Relaxed structures: Cu2ZnSnS4

In Cu2ZnSnS4, a fraction x of the Zn atoms was replaced by Cd. Every composition used one cell of 16 atoms with 2 of these sites, and the atoms and the lattice relaxed.

Cu2ZnSnS4 (C2), relaxed in HSE06 (VASP):
{"group": "C2", "cell": {"a": 7.709, "b": 10.872, "c": 5.452, "beta": 134.99}, "sites": [["Cu", "2a", 0, 0, 0], ["Cu", "2b", 0, 0.25, 0.5], ["S", "4c", 0.2419, 0.1221, 0.4966], ["S", "4c", 0.2454, 0.3778, 0.9873], ["Sn", "2b", 0, 0.75, 0.5], ["Zn", "2a", 0, 0.5, 0]]}

Cu4ZnCdSn2S8 (C2), relaxed in PBEsol (VASP):
{"group": "C2", "cell": {"a": 7.674, "b": 10.915, "c": 7.677, "beta": 90.0}, "sites": [["Cd", "2a", 0, 0.5001, 0], ["Cu", "2a", 0, 0.9972, 0], ["Cu", "2b", 0, 0.5032, 0.5], ["Cu", "4c", 0.2449, 0.7499, 0.2557], ["S", "4c", 0.0112, 0.8794, 0.2462], ["S", "4c", 0.0155, 0.3732, 0.7293], ["S", "4c", 0.2309, 0.1294, 0.9862], ["S", "4c", 0.2449, 0.6181, 0.4872], ["Sn", "4c", 0.2481, 0.2499, 0.2539], ["Zn", "2b", 0, 0.9995, 0.5]]}

Cu4ZnCdSn2S8 (C2), relaxed in r2SCAN (VASP):
{"group": "C2", "cell": {"a": 7.725, "b": 10.989, "c": 7.729, "beta": 90.0}, "sites": [["Cd", "2a", 0, 0.5, 0], ["Cu", "2a", 0, 0.9971, 0], ["Cu", "2b", 0, 0.5037, 0.5], ["Cu", "4c", 0.2452, 0.7501, 0.2546], ["S", "4c", 0.0082, 0.8784, 0.2473], ["S", "4c", 0.013, 0.3726, 0.7299], ["S", "4c", 0.2317, 0.1304, 0.9898], ["S", "4c", 0.2462, 0.6187, 0.4891], ["Sn", "4c", 0.2476, 0.2498, 0.255], ["Zn", "2b", 0, 0.999, 0.5]]}

Cu2CdSnS4 (C2), relaxed in HSE06 (VASP):
{"group": "C2", "cell": {"a": 7.839, "b": 11.213, "c": 5.544, "beta": 134.98}, "sites": [["Cd", "2a", 0, 0.4999, 0], ["Cu", "2a", 0, 0, 0], ["Cu", "2b", 0, 0.25, 0.5], ["S", "4c", 0.2288, 0.1288, 0.9898], ["S", "4c", 0.2389, 0.8712, 0.4677], ["Sn", "2b", 0, 0.75, 0.5]]}
